Relaxed structures: C11H7AuIN

Hydrostatic pressure was applied to C11H7AuIN. The atoms and the lattice relaxed at each pressure.

C11H7AuIN (P-1), relaxed in r2SCAN+D3(BJ) (our DFT code):
{"group": "P-1", "cell": {"a": 4.653, "b": 9.684, "c": 12.227, "alpha": 100.7, "beta": 90.19, "gamma": 98.78}, "sites": [["Au", "2i", 0.0057, 0.8273, 0.4393], ["C", "2i", 0.0347, 0.3953, 0.1834], ["C", "2i", 0.0644, 0.249, 0.174], ["C", "2i", 0.0999, 0.8533, 0.9094], ["C", "2i", 0.1587, 0.5667, 0.8909], ["C", "2i", 0.2025, 0.4981, 0.2657], ["C", "2i", 0.2393, 0.768, 0.5471], ["C", "2i", 0.2595, 0.2104, 0.2469], ["C", "2i", 0.2818, 0.8126, 0.9817], ["C", "2i", 0.3121, 0.6683, 0.9723], ["C", "2i", 0.3941, 0.4598, 0.3354], ["C", "2i", 0.4205, 0.3144, 0.325], ["H", "2i", 0.0786, 0.9641, 0.9147], ["H", "2i", 0.1807, 0.4554, 0.8826], ["H", "2i", 0.1823, 0.6092, 0.2718], ["H", "2i", 0.2838, 0.1, 0.2417], ["H", "2i", 0.4049, 0.8914, 0.0463], ["H", "2i", 0.4577, 0.6385, 0.03], ["H", "2i", 0.4706, 0.4614, 0.6037], ["I", "2i", 0.3114, 0.1298, 0.7185], ["N", "2i", 0.3887, 0.7246, 0.6047]]}

C11H7AuIN (P-1), relaxed in rVV10 (our DFT code):
{"group": "P-1", "cell": {"a": 4.635, "b": 9.692, "c": 12.268, "alpha": 101.09, "beta": 90.34, "gamma": 99.12}, "sites": [["Au", "2i", 0.002, 0.8306, 0.4372], ["C", "2i", 0.0336, 0.3979, 0.1837], ["C", "2i", 0.0626, 0.2505, 0.1736], ["C", "2i", 0.1035, 0.8529, 0.9109], ["C", "2i", 0.1608, 0.5639, 0.8911], ["C", "2i", 0.2035, 0.5014, 0.2673], ["C", "2i", 0.2365, 0.7684, 0.5462], ["C", "2i", 0.2585, 0.2117, 0.2469], ["C", "2i", 0.2863, 0.8118, 0.9835], ["C", "2i", 0.3159, 0.6666, 0.9735], ["C", "2i", 0.3963, 0.463, 0.3373], ["C", "2i", 0.4219, 0.3167, 0.3263], ["H", "2i", 0.0834, 0.9645, 0.9167], ["H", "2i", 0.1824, 0.4518, 0.8822], ["H", "2i", 0.1842, 0.6134, 0.274], ["H", "2i", 0.2818, 0.1005, 0.2414], ["H", "2i", 0.4111, 0.8914, 0.049], ["H", "2i", 0.4623, 0.6369, 0.0318], ["H", "2i", 0.4665, 0.4573, 0.601], ["I", "2i", 0.3214, 0.1259, 0.7226], ["N", "2i", 0.3861, 0.7227, 0.603]]}

C11H7AuIN (P-1), at 2 GPa, relaxed in r2SCAN+D3(BJ) (our DFT code):
{"group": "P-1", "cell": {"a": 4.402, "b": 9.389, "c": 11.851, "alpha": 78.05, "beta": 87.77, "gamma": 80.05}, "sites": [["Au", "2i", 0.0038, 0.1631, 0.4396], ["C", "2i", 0.0318, 0.5966, 0.1835], ["C", "2i", 0.0628, 0.7473, 0.1722], ["C", "2i", 0.1042, 0.1455, 0.9143], ["C", "2i", 0.165, 0.441, 0.8925], ["C", "2i", 0.202, 0.4889, 0.2694], ["C", "2i", 0.2291, 0.2324, 0.5475], ["C", "2i", 0.2629, 0.7857, 0.246], ["C", "2i", 0.2865, 0.1858, 0.9892], ["C", "2i", 0.3184, 0.3347, 0.978], ["C", "2i", 0.399, 0.5266, 0.3401], ["C", "2i", 0.4273, 0.6765, 0.3272], ["H", "2i", 0.0843, 0.0313, 0.9197], ["H", "2i", 0.1809, 0.3743, 0.2763], ["H", "2i", 0.1882, 0.5558, 0.8821], ["H", "2i", 0.2894, 0.8995, 0.2391], ["H", "2i", 0.4104, 0.1028, 0.0566], ["H", "2i", 0.4598, 0.5561, 0.5973], ["H", "2i", 0.4654, 0.3641, 0.0375], ["I", "2i", 0.3074, 0.8775, 0.7251], ["N", "2i", 0.3765, 0.284, 0.6023]]}

C11H7AuIN (P-1), at 2 GPa, relaxed in rVV10 (VASP):
{"group": "P-1", "cell": {"a": 4.396, "b": 9.429, "c": 11.925, "alpha": 77.74, "beta": 87.86, "gamma": 79.77}, "sites": [["Au", "2i", 0.0003, 0.1636, 0.4378], ["C", "2i", 0.0321, 0.5947, 0.1831], ["C", "2i", 0.062, 0.7462, 0.1714], ["C", "2i", 0.1072, 0.146, 0.9157], ["C", "2i", 0.1659, 0.4428, 0.893], ["C", "2i", 0.2044, 0.4866, 0.2696], ["C", "2i", 0.225, 0.2338, 0.5472], ["C", "2i", 0.2627, 0.7844, 0.2455], ["C", "2i", 0.2903, 0.1863, 0.9908], ["C", "2i", 0.3213, 0.3358, 0.9791], ["C", "2i", 0.4018, 0.5242, 0.3407], ["C", "2i", 0.4292, 0.6747, 0.3275], ["H", "2i", 0.089, 0.0314, 0.9214], ["H", "2i", 0.1848, 0.3715, 0.2769], ["H", "2i", 0.1888, 0.5581, 0.8822], ["H", "2i", 0.288, 0.8987, 0.2383], ["H", "2i", 0.4159, 0.1029, 0.0585], ["H", "2i", 0.4553, 0.559, 0.5962], ["H", "2i", 0.4694, 0.3649, 0.0388], ["I", "2i", 0.3109, 0.8797, 0.7288], ["N", "2i", 0.3739, 0.286, 0.6019]]}

C11H7AuIN (P-1), at 4 GPa, relaxed in r2SCAN+D3(BJ) (our DFT code):
{"group": "P-1", "cell": {"a": 4.27, "b": 9.24, "c": 11.658, "alpha": 77.54, "beta": 86.45, "gamma": 79.41}, "sites": [["Au", "2i", 0.0019, 0.1601, 0.4395], ["C", "2i", 0.0303, 0.593, 0.1828], ["C", "2i", 0.0627, 0.7457, 0.1711], ["C", "2i", 0.1054, 0.1443, 0.9167], ["C", "2i", 0.1689, 0.4438, 0.8942], ["C", "2i", 0.2014, 0.4823, 0.2701], ["C", "2i", 0.2221, 0.2341, 0.5477], ["C", "2i", 0.2657, 0.7833, 0.2456], ["C", "2i", 0.2874, 0.1839, 0.9935], ["C", "2i", 0.3213, 0.3349, 0.9817], ["C", "2i", 0.4017, 0.5191, 0.3416], ["C", "2i", 0.4315, 0.6712, 0.3281], ["H", "2i", 0.0863, 0.0286, 0.9214], ["H", "2i", 0.1793, 0.3662, 0.2769], ["H", "2i", 0.1938, 0.5604, 0.8827], ["H", "2i", 0.2945, 0.8987, 0.2382], ["H", "2i", 0.4108, 0.0985, 0.0621], ["H", "2i", 0.4533, 0.5657, 0.5953], ["H", "2i", 0.4694, 0.3638, 0.0423], ["I", "2i", 0.3049, 0.8813, 0.728], ["N", "2i", 0.3688, 0.2896, 0.6013]]}

C11H7AuIN (P-1), at 4 GPa, relaxed in rVV10 (VASP):
{"group": "P-1", "cell": {"a": 4.273, "b": 9.293, "c": 11.754, "alpha": 77.2, "beta": 86.58, "gamma": 79.18}, "sites": [["Au", "2i", 0.0014, 0.8389, 0.5619], ["C", "2i", 0.0315, 0.5914, 0.1825], ["C", "2i", 0.0626, 0.7447, 0.1704], ["C", "2i", 0.1077, 0.145, 0.9178], ["C", "2i", 0.1686, 0.4454, 0.8943], ["C", "2i", 0.2046, 0.4806, 0.2703], ["C", "2i", 0.2182, 0.2355, 0.5478], ["C", "2i", 0.2658, 0.7824, 0.245], ["C", "2i", 0.2899, 0.1847, 0.9945], ["C", "2i", 0.3229, 0.336, 0.9823], ["C", "2i", 0.4047, 0.5174, 0.3421], ["C", "2i", 0.4333, 0.6698, 0.3281], ["H", "2i", 0.0905, 0.0289, 0.9229], ["H", "2i", 0.1843, 0.3641, 0.2774], ["H", "2i", 0.1932, 0.5623, 0.8825], ["H", "2i", 0.2934, 0.8981, 0.2373], ["H", "2i", 0.4148, 0.099, 0.0634], ["H", "2i", 0.449, 0.5679, 0.5945], ["H", "2i", 0.4718, 0.3646, 0.0429], ["I", "2i", 0.3062, 0.8833, 0.7311], ["N", "2i", 0.3662, 0.2914, 0.601]]}

C11H7AuIN (P-1), at 8 GPa, relaxed in rVV10 (our DFT code):
{"group": "P-1", "cell": {"a": 4.121, "b": 9.104, "c": 11.526, "alpha": 76.53, "beta": 84.97, "gamma": 78.61}, "sites": [["Au", "2i", 0.0036, 0.8411, 0.5606], ["C", "2i", 0.0301, 0.5876, 0.1806], ["C", "2i", 0.0628, 0.7432, 0.169], ["C", "2i", 0.1087, 0.1426, 0.92], ["C", "2i", 0.1741, 0.4474, 0.8972], ["C", "2i", 0.2044, 0.4725, 0.2692], ["C", "2i", 0.2094, 0.2387, 0.5493], ["C", "2i", 0.2695, 0.7795, 0.2448], ["C", "2i", 0.289, 0.1808, 0.9997], ["C", "2i", 0.3258, 0.3343, 0.9875], ["C", "2i", 0.4082, 0.5076, 0.3423], ["C", "2i", 0.4382, 0.6625, 0.3287], ["H", "2i", 0.0934, 0.0247, 0.9235], ["H", "2i", 0.1832, 0.3541, 0.2749], ["H", "2i", 0.2022, 0.5664, 0.8841], ["H", "2i", 0.3008, 0.897, 0.2371], ["H", "2i", 0.412, 0.0915, 0.07], ["H", "2i", 0.4394, 0.5807, 0.5945], ["H", "2i", 0.4764, 0.3616, 0.0495], ["I", "2i", 0.3031, 0.8888, 0.732], ["N", "2i", 0.3562, 0.3, 0.6]]}
